Relaxed structures: Li2ZrTeO6

One point defect at a time was put into Li2ZrTeO6: Te-on-Li antisite (site 2 of 2); O vacancy (3-fold site); Zr vacancy. The perfect cell has 40 atoms. Its lattice was held, and the atoms relaxed.

A neutral Te-on-Li antisite (site 2 of 2) in Li2ZrTeO6 (R3), 40-atom cell, relaxed in PBE (VASP):
{"group": "R3", "cell": {"a": 10.447, "c": 14.023}, "sites": [["Li", "3a", 0, 0, 0.293], ["Li", "9b", 0.0002, 0.4969, 0.2761], ["Li", "9b", 0.0017, 0.4982, 0.7767], ["O", "9b", 0.0031, 0.8338, 0.2376], ["O", "9b", 0.0053, 0.3139, 0.2373], ["O", "9b", 0.008, 0.1524, 0.4113], ["O", "9b", 0.0098, 0.6912, 0.7493], ["O", "9b", 0.0109, 0.2062, 0.7465], ["O", "9b", 0.0332, 0.8354, 0.9157], ["O", "9b", 0.17, 0.1534, 0.5747], ["O", "9b", 0.1739, 0.0218, 0.0714], ["Te", "3a", 0, 0, 0.5013], ["Te", "3a", 0, 0, 0.7569], ["Te", "9b", 0.1753, 0.3528, 0.8318], ["Zr", "3a", 0, 0, 0.9803], ["Zr", "9b", 0.0123, 0.5121, 0.9973]]}

A neutral O vacancy (3-fold site) in Li2ZrTeO6 (R3), 40-atom cell, relaxed in PBE (VASP):
39
Lattice="0 -6.0315 -4.6742 -5.2234 3.0157 -4.6742 5.2234 3.0157 -4.6742" pbc="T T T"
Te 2.611 -1.474 -11.633
Li -0.019 -0.056 -10.932
O -0.914 1.691 -10.641
O -1.056 -1.675 -10.489
O 1.898 -0.037 -10.548
Zr 0 6.001 -9.343
O -4.552 -1.394 -8.197
O -1.699 -3.212 -8.124
O 3.587 -3.225 -8.053
O 3.64 0.149 -8.138
O -1.709 0.218 -8.102
O 0.979 1.379 -8.111
O 1.001 4.702 -8.056
Li 0.026 3.011 -7.958
O -1.924 3.066 -8.043
Li -2.607 -1.487 -7.889
Li 2.834 -1.519 -7.527
Te 0.063 -0.188 -7.184
Te 2.601 -4.508 -6.983
Li -2.562 1.457 -6.474
Li 2.553 1.542 -6.369
O 1.91 -2.982 -5.999
O -0.645 1.303 -5.979
O -1.019 -4.669 -5.87
O -0.949 -1.356 -5.865
O -3.634 -0.099 -5.942
O 1.671 -0.146 -5.936
O 4.532 1.458 -5.912
O -3.576 3.209 -5.945
O 1.642 3.273 -5.829
Li -0.026 -3.018 -5.45
Zr -0.097 2.746 -4.809
Zr -2.618 -1.441 -4.697
Zr 2.619 -1.442 -4.677
O 0.885 -1.675 -3.479
O 1.041 1.673 -3.472
O -1.949 0.07 -3.362
Li -0.004 0.022 -3.037
Te 0.002 -2.991 -2.353

A neutral Zr vacancy in Li2ZrTeO6 (R3), 40-atom cell, spin-polarized, relaxed in PBE (VASP):
{"group": "R3", "cell": {"a": 10.447, "c": 14.023}, "sites": [["Li", "3a", 0, 0, 0.2721], ["Li", "3a", 0, 0, 0.9602], ["Li", "9b", 0.0009, 0.4989, 0.7772], ["Li", "9b", 0.1669, 0.3395, 0.6099], ["O", "9b", 0.0068, 0.8245, 0.2282], ["O", "9b", 0.0078, 0.685, 0.7395], ["O", "9b", 0.0109, 0.1531, 0.4074], ["O", "9b", 0.016, 0.8388, 0.8993], ["O", "9b", 0.0238, 0.2127, 0.7336], ["O", "9b", 0.0271, 0.3499, 0.9039], ["O", "9b", 0.1653, 0.1446, 0.5681], ["O", "9b", 0.1704, 0.4764, 0.7388], ["Te", "3a", 0, 0, 0.4935], ["Te", "9b", 0.1609, 0.8265, 0.8279], ["Zr", "9b", 0.0016, 0.5005, 0.995]]}
